Relaxed structures: Lu3NiGa5

A uniaxial stress strained Lu3NiGa5 along [0001]. Positive strain is tensile. Indices refer to the conventional cell of the ordered crystal (P-62m). The atoms and the rest of the lattice relaxed, so that the only stress is the imposed one.

Lu3NiGa5 (P-62m), relaxed in PBE (VASP):
{"group": "P-62m", "cell": {"a": 6.789, "c": 4.175}, "sites": [["Ga", "2c", "1/3", "2/3", 0], ["Ga", "3f", 0, 0.236, 0], ["Lu", "3g", 0, 0.592, 0.5], ["Ni", "1b", 0, 0, 0.5]]}

Lu3NiGa5 (P-62m), -1% uniaxial strain along [0001], relaxed in PBE (VASP):
{"group": "P-62m", "cell": {"a": 6.805, "c": 4.134}, "sites": [["Ga", "2c", "1/3", "2/3", 0], ["Ga", "3f", 0, 0.2361, 0], ["Lu", "3g", 0, 0.5925, 0.5], ["Ni", "1b", 0, 0, 0.5]]}

Lu3NiGa5 (P-62m), -0.5% uniaxial strain along [0001], relaxed in PBE (VASP):
{"group": "P-62m", "cell": {"a": 6.797, "c": 4.155}, "sites": [["Ga", "2c", "1/3", "2/3", 0], ["Ga", "3f", 0, 0.236, 0], ["Lu", "3g", 0, 0.5922, 0.5], ["Ni", "1b", 0, 0, 0.5]]}

Lu3NiGa5 (P-62m), +0.5% uniaxial strain along [0001], relaxed in PBE (VASP):
{"group": "P-62m", "cell": {"a": 6.781, "c": 4.196}, "sites": [["Ga", "2c", "1/3", "2/3", 0], ["Ga", "3f", 0, 0.2359, 0], ["Lu", "3g", 0, 0.5917, 0.5], ["Ni", "1b", 0, 0, 0.5]]}

Lu3NiGa5 (P-62m), +1% uniaxial strain along [0001], relaxed in PBE (VASP):
{"group": "P-62m", "cell": {"a": 6.773, "c": 4.217}, "sites": [["Ga", "2c", "1/3", "2/3", 0], ["Ga", "3f", 0, 0.2359, 0], ["Lu", "3g", 0, 0.5915, 0.5], ["Ni", "1b", 0, 0, 0.5]]}

Lu3NiGa5 (P-62m), +1% uniaxial strain along [0001], other dimensions held, relaxed in PBE (VASP):
{"group": "P-62m", "cell": {"a": 6.789, "c": 4.217}, "sites": [["Ga", "2c", "1/3", "2/3", 0], ["Ga", "3f", 0, 0.2359, 0], ["Lu", "3g", 0, 0.5918, 0.5], ["Ni", "1b", 0, 0, 0.5]]}
